Relaxed structures: TiNbTa2Si8

Biaxial strain was applied to TiNbTa2Si8 in the (010) plane. Positive strain is tensile. Indices refer to the conventional cell of the ordered crystal (C222). The atoms and the rest of the lattice relaxed, so that the only stress is the imposed one.

TiNbTa2Si8 (C222), relaxed in PBE:
{"group": "C222", "cell": {"a": 4.807, "b": 8.397, "c": 17.352}, "sites": [["Nb", "4k", 0.25, 0.25, 0.1253], ["Si", "4g", 0, 0.3467, 0], ["Si", "4h", 0, 0.3405, 0.5], ["Si", "8l", 0.0025, 0.1563, 0.7482], ["Si", "8l", 0.2495, 0.4025, 0.3757], ["Si", "8l", 0.2496, 0.0967, 0.8743], ["Ta", "2a", 0, 0, 0], ["Ta", "2d", 0, 0, 0.5], ["Ta", "4j", 0, 0.5, 0.2503], ["Ti", "4k", 0.25, 0.25, 0.6246]]}

TiNbTa2Si8 (C222), -1.2% biaxial strain in the (010) plane, relaxed in PBE:
{"group": "C222", "cell": {"a": 4.749, "b": 8.456, "c": 17.144}, "sites": [["Nb", "4k", 0.25, 0.25, 0.1253], ["Si", "4g", 0, 0.3473, 0], ["Si", "4h", 0, 0.3404, 0.5], ["Si", "8l", 0.0025, 0.1559, 0.7482], ["Si", "8l", 0.2493, 0.4018, 0.3757], ["Si", "8l", 0.2494, 0.0973, 0.8743], ["Ta", "2a", 0, 0, 0], ["Ta", "2d", 0, 0, 0.5], ["Ta", "4j", 0, 0.5, 0.2503], ["Ti", "4k", 0.25, 0.25, 0.6246]]}

TiNbTa2Si8 (C222), -2.4% biaxial strain in the (010) plane, relaxed in PBE:
{"group": "C222", "cell": {"a": 4.691, "b": 8.521, "c": 16.935}, "sites": [["Nb", "4k", 0.25, 0.25, 0.1253], ["Si", "4g", 0, 0.348, 0], ["Si", "4h", 0, 0.3403, 0.5], ["Si", "8l", 0.0026, 0.1554, 0.7481], ["Si", "8l", 0.2491, 0.4009, 0.3756], ["Si", "8l", 0.2492, 0.098, 0.8743], ["Ta", "2a", 0, 0, 0], ["Ta", "2d", 0, 0, 0.5], ["Ta", "4j", 0, 0.5, 0.2502], ["Ti", "4k", 0.25, 0.25, 0.6246]]}

TiNbTa2Si8 (C222), -3.6% biaxial strain in the (010) plane, relaxed in PBE:
{"group": "C222", "cell": {"a": 4.634, "b": 8.6, "c": 16.727}, "sites": [["Nb", "4k", 0.25, 0.25, 0.1254], ["Si", "4g", 0, 0.3489, 0], ["Si", "4h", 0, 0.3404, 0.5], ["Si", "8l", 0.0027, 0.1546, 0.748], ["Si", "8l", 0.2488, 0.3998, 0.3756], ["Si", "8l", 0.249, 0.099, 0.8743], ["Ta", "2a", 0, 0, 0], ["Ta", "2d", 0, 0, 0.5], ["Ta", "4j", 0, 0.5, 0.2503], ["Ti", "4k", 0.25, 0.25, 0.6246]]}

TiNbTa2Si8 (C222), -3.6% biaxial strain in the (010) plane, other dimensions held, relaxed in PBE:
{"group": "C222", "cell": {"a": 4.634, "b": 8.397, "c": 16.727}, "sites": [["Nb", "4k", 0.25, 0.25, 0.1255], ["Si", "4g", 0, 0.3469, 0], ["Si", "4h", 0, 0.3393, 0.5], ["Si", "8l", 0.0029, 0.1565, 0.7478], ["Si", "8l", 0.249, 0.402, 0.3757], ["Si", "8l", 0.2491, 0.097, 0.8742], ["Ta", "2a", 0, 0, 0], ["Ta", "2d", 0, 0, 0.5], ["Ta", "4j", 0, 0.5, 0.2504], ["Ti", "4k", 0.25, 0.25, 0.6244]]}
